Cubic La2ZnSi from first principles

La2ZnSi was modelled from La2AgSi (Fm-3m) by replacing Ag by Zn.

How was it computed?
r2SCAN: meta-GGA DFT (our DFT code), gave the structure
PBEsol: plane-wave DFT (our DFT code), relaxed for itself

Computing times, on virtual CPUs of a shared AMD EPYC server
Method | k-points | One run
r2SCAN (our DFT code) | 8×8×8 | 22 s on 1 CPU
PBEsol (our DFT code) | 8×8×8 | 15 s on 1 CPU
MS0 (VASP) | 8×8×8 | not given
r2SCAN+D3(BJ) (VASP) | 8×8×8 | not given
HSE06 (our DFT code) | 7×7×7 | 44 s on 2 CPUs
One run is the wall time to compute the 4-atom cell from scratch, at fixed geometry with those k-points, plus any analysis of its bands, orbitals and charges, which differs between methods.

The plasma energy is the unscreened one, from the bands' slopes on the Fermi surface, which was sampled on a fine grid of its own, and not on the k-mesh. It is not the plasmon's energy, which is shifted by transitions between bands. Among metals that have been measured, Drude fits to optical data mostly come within 10% of such values for simple and noble metals. They are up to about 40% lower for transition metals and their compounds, and lower still for strongly correlated ones. The resistivity is only the part that phonons cause in a perfect, ordered crystal, by the Boltzmann equation with harmonic phonons and no thermal expansion. In tests, half of 74 compounds measured 1.1 to 2 times r2SCAN's value, or 1.2 to 2.1 times PBEsol's, in part from their defects. A quarter measured more, carbides often several times as much, and a few about a third less than was computed.

Where are the atoms?
The crystal is cubic, Fm-3m (No. 225), with a = 7.445 Å. Its sites are Si 4b (0, 0, 1/2); Zn 4a (0, 0, 0); La 8c (1/4, 1/4, 1/4).

What does the calculation predict?
Formation energy (eV/atom): r2SCAN gives −0.488, PBEsol gives −0.455
Volume per atom (Å³): r2SCAN gives 25.79, PBEsol gives 24.53
Resistivity from phonons at 300 K (mean over directions), in μΩ cm: r2SCAN gives 45.9, PBEsol gives 46.2
Drude plasma energy (mean over directions), in eV: r2SCAN gives 3.83, PBEsol gives 3.76

It has no band gap in r2SCAN, and the states at the Fermi level are mainly La d. It has none in HSE06 either. Local-orbital BLYP in the program SIESTA disagrees on the volume per atom, giving 27.67 Å³.

What is known of its stability?
At 0 K, r2SCAN finds no imaginary vibration in a supercell of 32 atoms.